Relaxed structures: Si7GeSn6

Hydrostatic pressure was applied to Si7GeSn6. The atoms and the lattice relaxed at each pressure.

Si7GeSn6 (Imm2), relaxed in PBEsol (VASP):
{"group": "Imm2", "cell": {"a": 4.17, "b": 4.2, "c": 41.49}, "sites": [["Ge", "2b", 0, 0.5, 0.3602], ["Si", "2a", 0, 0, 0.2557], ["Si", "2a", 0, 0, 0.964], ["Si", "2b", 0, 0.5, 0.0669], ["Si", "2b", 0, 0.5, 0.4939], ["Si", "2b", 0, 0.5, 0.64], ["Si", "2b", 0, 0.5, 0.7859], ["Si", "2b", 0, 0.5, 0.9344], ["Sn", "2a", 0, 0, 0.1032], ["Sn", "2a", 0, 0, 0.3977], ["Sn", "2a", 0, 0, 0.5303], ["Sn", "2a", 0, 0, 0.6759], ["Sn", "2a", 0, 0, 0.8224], ["Sn", "2b", 0, 0.5, 0.2195]]}

Si7GeSn6 (Imm2), relaxed in GAM (VASP):
{"group": "Imm2", "cell": {"a": 4.219, "b": 4.241, "c": 42.253}, "sites": [["Ge", "2b", 0, 0.5, 0.3603], ["Si", "2a", 0, 0, 0.2558], ["Si", "2a", 0, 0, 0.9647], ["Si", "2b", 0, 0.5, 0.0668], ["Si", "2b", 0, 0.5, 0.494], ["Si", "2b", 0, 0.5, 0.6394], ["Si", "2b", 0, 0.5, 0.7851], ["Si", "2b", 0, 0.5, 0.9354], ["Sn", "2a", 0, 0, 0.1029], ["Sn", "2a", 0, 0, 0.3988], ["Sn", "2a", 0, 0, 0.5305], ["Sn", "2a", 0, 0, 0.6751], ["Sn", "2a", 0, 0, 0.8217], ["Sn", "2b", 0, 0.5, 0.2195]]}

Si7GeSn6 (Imm2), at 2 GPa, relaxed in r2SCAN (VASP):
{"group": "Imm2", "cell": {"a": 4.142, "b": 4.166, "c": 41.316}, "sites": [["Ge", "2a", 0, 0, 0.36], ["Si", "2a", 0, 0, 0.0671], ["Si", "2a", 0, 0, 0.494], ["Si", "2a", 0, 0, 0.6401], ["Si", "2a", 0, 0, 0.7857], ["Si", "2a", 0, 0, 0.9342], ["Si", "2b", 0, 0.5, 0.2557], ["Si", "2b", 0, 0.5, 0.964], ["Sn", "2a", 0, 0, 0.2194], ["Sn", "2b", 0, 0.5, 0.1034], ["Sn", "2b", 0, 0.5, 0.3974], ["Sn", "2b", 0, 0.5, 0.5306], ["Sn", "2b", 0, 0.5, 0.676], ["Sn", "2b", 0, 0.5, 0.8223]]}

Si7GeSn6 (Imm2), at 2 GPa, relaxed in PBEsol (VASP):
{"group": "Imm2", "cell": {"a": 4.129, "b": 4.161, "c": 41.085}, "sites": [["Ge", "2a", 0, 0, 0.3602], ["Si", "2a", 0, 0, 0.0669], ["Si", "2a", 0, 0, 0.4938], ["Si", "2a", 0, 0, 0.64], ["Si", "2a", 0, 0, 0.7858], ["Si", "2a", 0, 0, 0.9345], ["Si", "2b", 0, 0.5, 0.2558], ["Si", "2b", 0, 0.5, 0.964], ["Sn", "2a", 0, 0, 0.2196], ["Sn", "2b", 0, 0.5, 0.1031], ["Sn", "2b", 0, 0.5, 0.3977], ["Sn", "2b", 0, 0.5, 0.5302], ["Sn", "2b", 0, 0.5, 0.6759], ["Sn", "2b", 0, 0.5, 0.8224]]}

Si7GeSn6 (Imm2), at 2 GPa, relaxed in GAM (VASP):
{"group": "Imm2", "cell": {"a": 4.172, "b": 4.197, "c": 41.806}, "sites": [["Ge", "2b", 0, 0.5, 0.3604], ["Si", "2a", 0, 0, 0.2559], ["Si", "2a", 0, 0, 0.9646], ["Si", "2b", 0, 0.5, 0.0667], ["Si", "2b", 0, 0.5, 0.4938], ["Si", "2b", 0, 0.5, 0.6394], ["Si", "2b", 0, 0.5, 0.7852], ["Si", "2b", 0, 0.5, 0.9355], ["Sn", "2a", 0, 0, 0.1028], ["Sn", "2a", 0, 0, 0.3988], ["Sn", "2a", 0, 0, 0.5303], ["Sn", "2a", 0, 0, 0.6751], ["Sn", "2a", 0, 0, 0.8218], ["Sn", "2b", 0, 0.5, 0.2197]]}

Si7GeSn6 (Imm2), at 4 GPa, relaxed in r2SCAN (VASP):
{"group": "Imm2", "cell": {"a": 4.105, "b": 4.132, "c": 40.969}, "sites": [["Ge", "2a", 0, 0, 0.3601], ["Si", "2a", 0, 0, 0.0671], ["Si", "2a", 0, 0, 0.4939], ["Si", "2a", 0, 0, 0.6401], ["Si", "2a", 0, 0, 0.7857], ["Si", "2a", 0, 0, 0.9343], ["Si", "2b", 0, 0.5, 0.2558], ["Si", "2b", 0, 0.5, 0.964], ["Sn", "2a", 0, 0, 0.2195], ["Sn", "2b", 0, 0.5, 0.1033], ["Sn", "2b", 0, 0.5, 0.3975], ["Sn", "2b", 0, 0.5, 0.5305], ["Sn", "2b", 0, 0.5, 0.6759], ["Sn", "2b", 0, 0.5, 0.8223]]}

Si7GeSn6 (Imm2), at 4 GPa, relaxed in PBEsol (VASP):
{"group": "Imm2", "cell": {"a": 4.092, "b": 4.128, "c": 40.72}, "sites": [["Ge", "2a", 0, 0, 0.3603], ["Si", "2a", 0, 0, 0.0668], ["Si", "2a", 0, 0, 0.4937], ["Si", "2a", 0, 0, 0.64], ["Si", "2a", 0, 0, 0.7859], ["Si", "2a", 0, 0, 0.9346], ["Si", "2b", 0, 0.5, 0.2559], ["Si", "2b", 0, 0.5, 0.9639], ["Sn", "2a", 0, 0, 0.2197], ["Sn", "2b", 0, 0.5, 0.1031], ["Sn", "2b", 0, 0.5, 0.3978], ["Sn", "2b", 0, 0.5, 0.5301], ["Sn", "2b", 0, 0.5, 0.6758], ["Sn", "2b", 0, 0.5, 0.8224]]}

Si7GeSn6 (Imm2), at 4 GPa, relaxed in GAM (VASP):
{"group": "Imm2", "cell": {"a": 4.132, "b": 4.16, "c": 41.42}, "sites": [["Ge", "2b", 0, 0.5, 0.3605], ["Si", "2a", 0, 0, 0.256], ["Si", "2a", 0, 0, 0.9645], ["Si", "2b", 0, 0.5, 0.0666], ["Si", "2b", 0, 0.5, 0.4937], ["Si", "2b", 0, 0.5, 0.6394], ["Si", "2b", 0, 0.5, 0.7852], ["Si", "2b", 0, 0.5, 0.9356], ["Sn", "2a", 0, 0, 0.1027], ["Sn", "2a", 0, 0, 0.3988], ["Sn", "2a", 0, 0, 0.5302], ["Sn", "2a", 0, 0, 0.6751], ["Sn", "2a", 0, 0, 0.8218], ["Sn", "2b", 0, 0.5, 0.2198]]}

Si7GeSn6 (Imm2), at 8 GPa, relaxed in r2SCAN (VASP):
{"group": "Imm2", "cell": {"a": 4.042, "b": 4.077, "c": 40.374}, "sites": [["Ge", "2b", 0, 0.5, 0.3602], ["Si", "2a", 0, 0, 0.2559], ["Si", "2a", 0, 0, 0.9639], ["Si", "2b", 0, 0.5, 0.0669], ["Si", "2b", 0, 0.5, 0.4937], ["Si", "2b", 0, 0.5, 0.6401], ["Si", "2b", 0, 0.5, 0.7858], ["Si", "2b", 0, 0.5, 0.9345], ["Sn", "2a", 0, 0, 0.1032], ["Sn", "2a", 0, 0, 0.3976], ["Sn", "2a", 0, 0, 0.5302], ["Sn", "2a", 0, 0, 0.6758], ["Sn", "2a", 0, 0, 0.8224], ["Sn", "2b", 0, 0.5, 0.2197]]}

Si7GeSn6 (Imm2), at 8 GPa, relaxed in PBEsol (VASP):
{"group": "Imm2", "cell": {"a": 4.026, "b": 4.076, "c": 40.064}, "sites": [["Ge", "2b", 0, 0.5, 0.3605], ["Si", "2a", 0, 0, 0.2561], ["Si", "2a", 0, 0, 0.9638], ["Si", "2b", 0, 0.5, 0.0667], ["Si", "2b", 0, 0.5, 0.4934], ["Si", "2b", 0, 0.5, 0.64], ["Si", "2b", 0, 0.5, 0.7859], ["Si", "2b", 0, 0.5, 0.9349], ["Sn", "2a", 0, 0, 0.1028], ["Sn", "2a", 0, 0, 0.3979], ["Sn", "2a", 0, 0, 0.5297], ["Sn", "2a", 0, 0, 0.6757], ["Sn", "2a", 0, 0, 0.8224], ["Sn", "2b", 0, 0.5, 0.22]]}

Si7GeSn6 (Imm2), at 8 GPa, relaxed in GAM (VASP):
{"group": "Imm2", "cell": {"a": 4.065, "b": 4.096, "c": 40.78}, "sites": [["Ge", "2a", 0, 0, 0.3605], ["Si", "2a", 0, 0, 0.0666], ["Si", "2a", 0, 0, 0.4935], ["Si", "2a", 0, 0, 0.6395], ["Si", "2a", 0, 0, 0.7852], ["Si", "2a", 0, 0, 0.9357], ["Si", "2b", 0, 0.5, 0.2562], ["Si", "2b", 0, 0.5, 0.9644], ["Sn", "2a", 0, 0, 0.2199], ["Sn", "2b", 0, 0.5, 0.1027], ["Sn", "2b", 0, 0.5, 0.3988], ["Sn", "2b", 0, 0.5, 0.53], ["Sn", "2b", 0, 0.5, 0.6752], ["Sn", "2b", 0, 0.5, 0.8218]]}
